Relaxed structures: Co6BSn2

In Co6BSn2, a fraction x of the Sn atoms was replaced by Pb. Every composition used one cell of 9 atoms with 2 of these sites, and the atoms and the lattice relaxed.

Co6BSn2 (Fm-3m), spin-polarized, relaxed in PBEsol (VASP):
{"group": "Fm-3m", "cell": {"a": 7.442}, "sites": [["B", "4a", 0, 0, 0], ["Co", "24e", 0, 0, 0.26], ["Sn", "8c", 0.25, 0.25, 0.25]]}

Co6BSn2 (Fm-3m), spin-polarized, relaxed in BEEF-vdW (VASP):
{"group": "Fm-3m", "cell": {"a": 7.583}, "sites": [["B", "4a", 0, 0, 0], ["Co", "24e", 0, 0, 0.2597], ["Sn", "8c", 0.25, 0.25, 0.25]]}

Co6BSn2 (Fm-3m), spin-polarized, relaxed in mBEEF (VASP) (doubtful):
{"group": "Fm-3m", "cell": {"a": 7.589}, "sites": [["B", "4a", 0, 0, 0], ["Co", "24e", 0, 0, 0.2589], ["Sn", "8c", 0.25, 0.25, 0.25]]}

Co6BSnPb (F-43m), spin-polarized, relaxed in BEEF-vdW (VASP):
{"group": "F-43m", "cell": {"a": 7.655}, "sites": [["B", "4a", 0, 0, 0], ["Co", "24f", 0, 0, 0.2592], ["Pb", "4d", 0.25, 0.25, 0.75], ["Sn", "4c", 0.25, 0.25, 0.25]]}

Co6BPb2 (Fm-3m), spin-polarized, relaxed in PBEsol (VASP):
{"group": "Fm-3m", "cell": {"a": 7.577}, "sites": [["B", "4a", 0, 0, 0], ["Co", "24e", 0, 0, 0.2595], ["Pb", "8c", 0.25, 0.25, 0.25]]}
